Relaxed structures: WMo

In WMo, every W atom was replaced by Ni, Nb or Ta. Each began in the structure of WMo, and the atoms and the lattice relaxed within its symmetry.

WMo (Pm-3m), relaxed in optB88-vdW (SIESTA):
{"group": "Pm-3m", "cell": {"a": 3.177}, "sites": [["Mo", "1a", 0, 0, 0], ["W", "1b", 0.5, 0.5, 0.5]]}

NiMo (Pm-3m), unstable to distortion according to a learned potential, relaxed in optB88-vdW (SIESTA):
{"group": "Pm-3m", "cell": {"a": 2.994}, "sites": [["Mo", "1a", 0, 0, 0], ["Ni", "1b", 0.5, 0.5, 0.5]]}

NiMo (Pm-3m), held on the lattice of WMo, spin-polarized, relaxed in PBEsol (our DFT code):
{"group": "Pm-3m", "cell": {"a": 3.142}, "sites": [["Mo", "1a", 0, 0, 0], ["Ni", "1b", 0.5, 0.5, 0.5]]}

NiMo (Pm-3m), held on the lattice of WMo, spin-polarized, relaxed in PBE (VASP):
{"group": "Pm-3m", "cell": {"a": 3.174}, "sites": [["Mo", "1a", 0, 0, 0], ["Ni", "1b", 0.5, 0.5, 0.5]]}

NiMo (Pm-3m), held on the lattice of WMo, spin-polarized, relaxed in r2SCAN (our DFT code) (doubtful):
{"group": "Pm-3m", "cell": {"a": 3.159}, "sites": [["Mo", "1a", 0, 0, 0], ["Ni", "1b", 0.5, 0.5, 0.5]]}

NiMo (Pm-3m), held on the lattice of WMo, spin-polarized, relaxed in optB88-vdW (SIESTA):
{"group": "Pm-3m", "cell": {"a": 3.177}, "sites": [["Mo", "1a", 0, 0, 0], ["Ni", "1b", 0.5, 0.5, 0.5]]}
